Relaxed structures: ZrMoN2

Films of ZrMoN2 with (11-20) faces were cut to different thicknesses. Each has the bulk's composition, and bare surfaces. Indices refer to the conventional cell of the ordered crystal (P-6m2). The in-plane lattice was held at the bulk's, and all atoms relaxed.

The (11-20) surface of ZrMoN2 (P-6m2), 4.5 Å film, relaxed in PBEsol:
12
Lattice="5.5742 0 0 0 5.1567 0 0 0 15.9775" pbc="T T F"
Zr 0 1.101 6.475
N 1.462 2.54 6.59
N 4.112 2.54 6.59
Mo 2.787 4.027 6.852
N 1.319 0.14 7.989
N 4.255 0.14 7.989
Mo 2.787 1.55 7.989
Zr 0 3.536 7.989
Mo 2.787 4.027 9.126
N 1.462 2.54 9.387
N 4.112 2.54 9.387
Zr 0 1.101 9.503

The (11-20) surface of ZrMoN2 (P-6m2), 4.5 Å film, relaxed in r2SCAN:
12
Lattice="5.6948 0 0 0 5.1613 0 0 0 15.9775" pbc="T T F"
Zr 0 1.127 6.475
N 1.487 2.545 6.582
N 4.207 2.545 6.582
Mo 2.847 4.04 6.877
N 1.326 0.127 7.989
N 4.369 0.127 7.989
Mo 2.847 1.517 7.989
Zr 0 3.524 7.989
Mo 2.847 4.04 9.1
N 1.487 2.545 9.396
N 4.207 2.545 9.396
Zr 0 1.127 9.502

The (11-20) surface of ZrMoN2 (P-6m2), 6.0 Å film, relaxed in PBEsol:
16
Lattice="5.5742 0 0 0 5.1567 0 0 0 17.4662" pbc="T T F"
Zr 0 1.094 6.436
N 1.463 2.553 6.546
N 4.112 2.553 6.546
Mo 2.787 4.017 6.782
Zr 0 3.522 7.944
N 1.42 0.052 7.957
N 4.155 0.052 7.957
Mo 2.787 1.627 7.984
Zr 0 0.944 9.522
N 1.42 2.63 9.509
N 4.155 2.63 9.509
Mo 2.787 4.205 9.483
Mo 2.787 1.439 10.685
N 1.463 5.131 10.92
N 4.112 5.131 10.92
Zr 0 3.673 11.03

The (11-20) surface of ZrMoN2 (P-6m2), 6.0 Å film, relaxed in r2SCAN:
16
Lattice="5.6948 0 0 0 5.1613 0 0 0 17.4662" pbc="T T F"
Zr 0 1.12 6.415
N 1.483 2.569 6.553
N 4.212 2.569 6.553
Mo 2.847 3.962 6.81
N 1.415 0.072 7.909
N 4.28 0.072 7.909
Mo 2.847 1.59 8.007
Zr 0 3.529 7.959
Zr 0 0.949 9.507
Mo 2.847 4.171 9.459
N 1.415 2.653 9.557
N 4.28 2.653 9.557
Mo 2.847 1.382 10.656
N 1.483 5.149 10.913
N 4.212 5.149 10.913
Zr 0 3.701 11.051

The (11-20) surface of ZrMoN2 (P-6m2), 7.4 Å film, relaxed in PBEsol:
20
Lattice="5.5742 0 0 0 5.1567 0 0 0 18.9549" pbc="T T F"
Zr 0 1.079 6.435
N 1.479 2.528 6.542
N 4.096 2.528 6.542
Mo 2.787 4.039 6.762
Zr 0 3.501 7.9
N 1.459 0.035 7.984
N 4.115 0.035 7.984
Mo 2.787 1.624 7.977
Zr 0 0.943 9.477
N 1.474 2.607 9.477
N 4.1 2.607 9.477
Mo 2.787 4.361 9.477
N 1.459 0.035 10.971
N 4.115 0.035 10.971
Mo 2.787 1.624 10.977
Zr 0 3.501 11.055
Mo 2.787 4.039 12.193
N 1.479 2.528 12.413
N 4.096 2.528 12.413
Zr 0 1.079 12.52

The (11-20) surface of ZrMoN2 (P-6m2), 7.4 Å film, relaxed in r2SCAN:
20
Lattice="5.6948 0 0 0 5.1613 0 0 0 18.9549" pbc="T T F"
Zr 0 1.112 6.416
N 1.514 2.537 6.534
N 4.181 2.537 6.534
Mo 2.847 4.037 6.742
Zr 0 3.5 7.892
N 1.498 0.027 7.976
N 4.197 0.027 7.976
Mo 2.847 1.612 7.966
Zr 0 0.945 9.477
N 1.503 2.604 9.477
N 4.191 2.604 9.477
Mo 2.847 4.359 9.477
N 1.498 0.027 10.978
N 4.197 0.027 10.978
Mo 2.847 1.612 10.989
Zr 0 3.5 11.063
Mo 2.847 4.037 12.213
N 1.514 2.537 12.42
N 4.181 2.537 12.42
Zr 0 1.112 12.539

The (11-20) surface of ZrMoN2 (P-6m2), 8.9 Å film, relaxed in PBEsol:
24
Lattice="5.5742 0 0 0 5.1567 0 0 0 20.4437" pbc="T T F"
Zr 0 1.067 6.43
N 1.479 2.519 6.54
N 4.096 2.519 6.54
Mo 2.787 4.04 6.778
Zr 0 3.493 7.868
N 1.469 0.023 7.995
N 4.105 0.023 7.995
Mo 2.787 1.616 7.977
Zr 0 0.913 9.456
N 1.478 2.618 9.483
N 4.096 2.618 9.483
Mo 2.787 4.336 9.521
Mo 2.787 1.757 10.923
N 1.478 0.039 10.961
N 4.096 0.039 10.961
Zr 0 3.491 10.988
N 1.469 2.601 12.449
N 4.105 2.601 12.449
Mo 2.787 4.194 12.467
Zr 0 0.914 12.575
Mo 2.787 1.462 13.665
N 1.479 5.098 13.904
N 4.096 5.098 13.904
Zr 0 3.646 14.013

The (11-20) surface of ZrMoN2 (P-6m2), 8.9 Å film, relaxed in r2SCAN:
24
Lattice="5.6948 0 0 0 5.1613 0 0 0 20.4437" pbc="T T F"
Zr 0 1.104 6.404
N 1.513 2.535 6.533
N 4.182 2.535 6.533
Mo 2.847 4.046 6.752
Zr 0 3.493 7.862
N 1.514 0.013 7.985
N 4.181 0.013 7.985
Mo 2.847 1.609 7.964
Zr 0 0.909 9.442
N 1.517 2.612 9.486
N 4.178 2.612 9.486
Mo 2.847 4.327 9.515
Mo 2.847 1.746 10.929
N 1.517 0.031 10.957
N 4.178 0.031 10.957
Zr 0 3.49 11.002
N 1.514 2.593 12.459
N 4.181 2.593 12.459
Mo 2.847 4.19 12.48
Zr 0 0.912 12.582
Mo 2.847 1.465 13.692
N 1.513 5.115 13.91
N 4.182 5.115 13.91
Zr 0 3.685 14.039
